Relaxed structures: Al2AsSb

In Al2AsSb, every Sb atom was replaced by P or Bi. Each began in the structure of Al2AsSb, and the atoms and the lattice relaxed within its symmetry.

Al2AsBi (P3m1), relaxed in PBEsol (GPAW):
{"group": "P3m1", "cell": {"a": 4.234, "c": 6.998}, "sites": [["Al", "1a", 0, 0, 0.5233], ["Al", "1c", "2/3", "1/3", 0.979], ["As", "1a", 0, 0, 0.8774], ["Bi", "1c", "2/3", "1/3", 0.3701]]}

Al2AsBi (P3m1), held on the lattice of Al2AsSb, relaxed in PBEsol (GPAW):
{"group": "P3m1", "cell": {"a": 4.172, "c": 6.88}, "sites": [["Al", "1a", 0, 0, 0.5238], ["Al", "1c", "2/3", "1/3", 0.9781], ["As", "1a", 0, 0, 0.8789], ["Bi", "1c", "2/3", "1/3", 0.369]]}
